Monoclinic HfZrTaNbS8 from first principles

HfZrTaNbS8 was modelled from HfZrTa2S8 (P2/m; itself made from HfS2 by substitution) by making a 2 + 2 superlattice of Ta and Nb (001) planes (on the ordered crystal's own axes).

How was it computed?
Structure relaxed by PBE+D3(BJ) in the program VASP.

Computing times, on virtual CPUs of a shared server
Method | k-points | One run
PBE+D3(BJ) (VASP) | 9×5×1 | 3.4 min on 6 CPUs
r2SCAN+rVV10 (VASP) | 9×5×1 | 29 min on 12 CPUs
One run is the wall time to compute the 24-atom cell from scratch, at fixed geometry with those k-points, plus any analysis of its bands, orbitals and charges, which differs between methods.

The density of states is a broadened average over interpolated bands, and can be 20% or more from the value at the Fermi level itself. The formation energy's elemental references include the S8 molecule.

Where are the atoms?
The crystal is monoclinic (Pm). Its primitive cell in fractional coordinates:
a, b, c = 3.447, 6.01, 22.935 Å; α, β, γ = 90.16°, 90°, 90°
S 0.5 0.8417 0.8162
S 0.5 0.8428 0.3154
S 0 0.6729 0.9338
S 0 0.6744 0.4345
S 0.5 0.8402 0.5657
S 0.5 0.8389 0.0652
S 0 0.6761 0.6836
S 0 0.6778 0.183
S 0 0.3238 0.8171
S 0 0.3223 0.3163
S 0.5 0.1611 0.9342
S 0.5 0.1599 0.435
S 0 0.3256 0.5662
S 0 0.3271 0.0656
S 0.5 0.1584 0.6845
S 0.5 0.1571 0.184
Zr 0.5 0.5 0.7504
Zr 0.5 0.5 0.2496
Hf 0.5 0.4999 0.9997
Hf 0.5 0.5 0.5003
Nb 0 0.9998 0.9996
Nb 0 0.0001 0.7504
Ta 0 0.0001 0.5004
Ta 0 0.9999 0.2496

What does the calculation predict?
Formation energy (eV/atom): PBE+D3(BJ) gives −1.378
Volume per atom (Å³): PBE+D3(BJ) gives 19.80
Density of states within 0.4 eV of E_F (states/eV per atom): PBE+D3(BJ) gives 0.37

It has no band gap in PBE+D3(BJ), and the states at the Fermi level are mainly Nb d, S p and Ta d.